Relaxed structures: Rb3CrH6

Films of Rb3CrH6 with (110) faces were cut to different thicknesses. Each has the bulk's composition, and bare surfaces. Indices refer to the conventional cell of the ordered crystal (Fm-3m). The in-plane lattice was held at the bulk's, and all atoms relaxed.

The (110) surface of Rb3CrH6 (Fm-3m), 6.2 Å film, spin-polarized, relaxed in HSE06:
20
Lattice="6.268 0 0 0 8.8643 0 0 0 18.5309" pbc="T T F"
H 1.875 0 6.902
H 4.393 0 6.902
Rb 3.134 4.432 7.217
Rb 0 1.85 7.879
Rb 0 7.015 7.879
H 3.134 1.768 8.012
H 3.134 7.096 8.012
Cr 3.134 0 8.075
H 1.249 4.432 9.149
H 5.019 4.432 9.149
H 1.885 0 9.381
H 4.383 0 9.381
H 0 2.664 10.519
Cr 0 4.432 10.456
H 0 6.201 10.519
Rb 3.134 2.582 10.652
Rb 3.134 6.282 10.652
Rb 0 0 11.314
H 1.259 4.432 11.629
H 5.009 4.432 11.629

The (110) surface of Rb3CrH6 (Fm-3m), 6.2 Å film, spin-polarized, relaxed in PBEsol:
20
Lattice="6.1736 0 0 0 8.7308 0 0 0 18.5309" pbc="T T F"
H 1.847 0 6.935
H 4.326 0 6.935
Rb 3.087 4.365 7.226
Rb 0 1.829 7.898
Rb 0 6.902 7.898
H 3.087 1.745 8.011
H 3.087 6.985 8.011
Cr 3.087 0 8.106
H 1.24 4.365 9.144
H 4.934 4.365 9.144
H 1.847 0 9.387
H 4.327 0 9.387
Cr 0 4.365 10.425
H 0 2.62 10.52
H 0 6.111 10.52
Rb 3.087 2.536 10.633
Rb 3.087 6.194 10.633
Rb 0 0 11.305
H 1.239 4.365 11.596
H 4.934 4.365 11.596

The (110) surface of Rb3CrH6 (Fm-3m), 6.2 Å film, spin-polarized, relaxed in r2SCAN:
20
Lattice="6.2435 0 0 0 8.8296 0 0 0 18.5309" pbc="T T F"
H 1.869 0 6.889
H 4.374 0 6.889
Rb 3.122 4.415 7.2
Rb 0 1.849 7.884
Rb 0 6.981 7.884
H 3.122 1.763 8.001
H 3.122 7.067 8.001
Cr 3.122 0 8.065
H 1.249 4.415 9.163
H 4.994 4.415 9.163
H 1.873 0 9.367
H 4.371 0 9.367
H 0 2.652 10.53
Cr 0 4.415 10.466
H 0 6.178 10.53
Rb 3.122 2.566 10.646
Rb 3.122 6.263 10.646
Rb 0 0 11.331
H 1.253 4.415 11.642
H 4.991 4.415 11.642

The (110) surface of Rb3CrH6 (Fm-3m), 9.3 Å film, spin-polarized, relaxed in HSE06:
30
Lattice="6.268 0 0 0 8.8643 0 0 0 21.6177" pbc="T T F"
H 1.839 0 6.617
H 4.429 0 6.617
Rb 3.134 4.432 7.567
Rb 0 1.852 7.696
Rb 0 7.012 7.696
Cr 3.134 0 7.77
H 3.134 1.771 7.819
H 3.134 7.093 7.819
H 1.889 0 9.013
H 4.379 0 9.013
H 1.233 4.432 9.534
H 5.035 4.432 9.534
Rb 0 0 10.809
Rb 3.134 2.212 10.809
H 0 2.687 10.809
Cr 0 4.432 10.809
H 0 6.177 10.809
Rb 3.134 6.653 10.809
H 1.233 4.432 12.083
H 5.035 4.432 12.083
H 1.889 0 12.605
H 4.379 0 12.605
Cr 3.134 0 13.848
H 3.134 1.771 13.799
H 3.134 7.093 13.799
Rb 0 1.852 13.921
Rb 0 7.012 13.921
Rb 3.134 4.432 14.05
H 1.839 0 15
H 4.429 0 15

The (110) surface of Rb3CrH6 (Fm-3m), 9.3 Å film, spin-polarized, relaxed in PBEsol:
30
Lattice="6.1736 0 0 0 8.7308 0 0 0 21.6177" pbc="T T F"
H 1.795 0 6.684
H 4.379 0 6.684
Rb 3.087 4.365 7.597
Cr 3.087 0 7.817
Rb 0 1.842 7.759
Rb 0 6.888 7.759
H 3.087 1.746 7.877
H 3.087 6.985 7.877
H 1.864 0 9.049
H 4.309 0 9.049
H 1.217 4.365 9.549
H 4.957 4.365 9.549
Rb 0 0 10.809
Rb 3.087 2.18 10.809
H 0 2.639 10.809
Cr 0 4.365 10.809
H 0 6.092 10.809
Rb 3.087 6.551 10.809
H 1.217 4.365 12.069
H 4.957 4.365 12.069
H 1.864 0 12.568
H 4.309 0 12.568
H 3.087 1.746 13.74
H 3.087 6.985 13.74
Cr 3.087 0 13.801
Rb 0 1.842 13.859
Rb 0 6.888 13.859
Rb 3.087 4.365 14.021
H 1.795 0 14.934
H 4.379 0 14.934

The (110) surface of Rb3CrH6 (Fm-3m), 9.3 Å film, spin-polarized, relaxed in r2SCAN:
30
Lattice="6.2435 0 0 0 8.8296 0 0 0 21.6177" pbc="T T F"
H 1.829 0 6.633
H 4.415 0 6.633
Rb 3.122 4.415 7.534
Rb 0 1.862 7.742
Rb 0 6.967 7.742
Cr 3.122 0 7.784
H 3.122 1.764 7.843
H 3.122 7.065 7.843
H 1.885 0 9.026
H 4.358 0 9.026
H 1.23 4.415 9.536
H 5.013 4.415 9.536
Rb 0 0 10.809
Rb 3.122 2.209 10.809
H 0 2.674 10.809
Cr 0 4.415 10.809
H 0 6.155 10.809
Rb 3.122 6.621 10.809
H 1.23 4.415 12.082
H 5.013 4.415 12.082
H 1.885 0 12.591
H 4.358 0 12.591
Cr 3.122 0 13.834
H 3.122 1.764 13.775
H 3.122 7.065 13.775
Rb 0 1.862 13.875
Rb 0 6.967 13.875
Rb 3.122 4.415 14.083
H 1.829 0 14.984
H 4.415 0 14.984

The (110) surface of Rb3CrH6 (Fm-3m), 12.3 Å film, spin-polarized, relaxed in HSE06:
40
Lattice="6.268 0 0 0 8.8643 0 0 0 24.7045" pbc="T T F"
H 1.857 0 6.663
H 4.411 0 6.663
Rb 3.134 4.432 7.279
Rb 0 1.847 7.736
Rb 0 7.017 7.736
Cr 3.134 0 7.824
H 3.134 1.771 7.835
H 3.134 7.094 7.835
H 1.883 0 9.097
H 4.385 0 9.097
H 1.234 4.432 9.218
H 5.034 4.432 9.218
H 0 2.681 10.529
Cr 0 4.432 10.494
H 0 6.183 10.529
Rb 3.134 2.26 10.63
Rb 3.134 6.604 10.63
Rb 0 0 11.057
H 1.247 4.432 11.718
H 5.021 4.432 11.718
H 1.887 0 12.987
H 4.381 0 12.987
Rb 3.134 4.432 13.647
Rb 0 2.172 14.074
Rb 0 6.692 14.074
Cr 3.134 0 14.21
H 3.134 1.751 14.176
H 3.134 7.113 14.176
H 1.9 0 15.486
H 4.368 0 15.486
H 1.251 4.432 15.608
H 5.017 4.432 15.608
H 0 2.661 16.87
Cr 0 4.432 16.881
H 0 6.203 16.87
Rb 3.134 2.585 16.968
Rb 3.134 6.279 16.968
Rb 0 0 17.426
H 1.277 4.432 18.041
H 4.991 4.432 18.041

The (110) surface of Rb3CrH6 (Fm-3m), 12.3 Å film, spin-polarized, relaxed in PBEsol:
40
Lattice="6.1736 0 0 0 8.7308 0 0 0 24.7045" pbc="T T F"
H 1.819 0 6.751
H 4.354 0 6.751
Rb 3.087 4.365 7.353
Rb 0 1.833 7.812
Rb 0 6.898 7.812
Cr 3.087 0 7.9
H 3.087 1.748 7.912
H 3.087 6.983 7.912
H 1.851 0 9.154
H 4.323 0 9.154
H 1.223 4.365 9.276
H 4.951 4.365 9.276
Cr 0 4.365 10.533
H 0 2.634 10.584
H 0 6.097 10.584
Rb 3.087 2.217 10.687
Rb 3.087 6.514 10.687
Rb 0 0 11.075
H 1.227 4.365 11.745
H 4.947 4.365 11.745
H 1.86 0 12.959
H 4.314 0 12.959
Rb 3.087 4.365 13.629
Rb 0 2.148 14.018
Rb 0 6.582 14.018
H 3.087 1.732 14.121
H 3.087 6.999 14.121
Cr 3.087 0 14.172
H 1.864 0 15.429
H 4.31 0 15.429
H 1.236 4.365 15.55
H 4.938 4.365 15.55
H 0 2.618 16.793
Cr 0 4.365 16.804
H 0 6.113 16.793
Rb 3.087 2.533 16.893
Rb 3.087 6.198 16.893
Rb 0 0 17.352
H 1.267 4.365 17.954
H 4.906 4.365 17.954

The (110) surface of Rb3CrH6 (Fm-3m), 12.3 Å film, spin-polarized, relaxed in r2SCAN:
40
Lattice="6.2435 0 0 0 8.8296 0 0 0 24.7045" pbc="T T F"
H 1.848 0 6.686
H 4.395 0 6.686
Rb 3.122 4.415 7.3
Cr 3.122 0 7.848
Rb 0 1.853 7.774
Rb 0 6.976 7.774
H 3.122 1.765 7.873
H 3.122 7.065 7.873
H 1.875 0 9.116
H 4.368 0 9.116
H 1.235 4.415 9.264
H 5.009 4.415 9.264
Cr 0 4.415 10.534
H 0 2.669 10.576
H 0 6.161 10.576
Rb 3.122 2.235 10.688
Rb 3.122 6.595 10.688
Rb 0 0 11.053
H 1.234 4.415 11.758
H 5.009 4.415 11.758
H 1.887 0 12.946
H 4.356 0 12.946
Rb 3.122 4.415 13.651
Rb 0 2.18 14.017
Rb 0 6.649 14.017
H 3.122 1.746 14.128
H 3.122 7.084 14.128
Cr 3.122 0 14.171
H 1.887 0 15.44
H 4.356 0 15.44
H 1.247 4.415 15.589
H 4.997 4.415 15.589
H 0 2.65 16.832
H 0 6.18 16.832
Rb 3.122 2.562 16.93
Cr 0 4.415 16.856
Rb 3.122 6.268 16.93
Rb 0 0 17.405
H 1.274 4.415 18.018
H 4.97 4.415 18.018
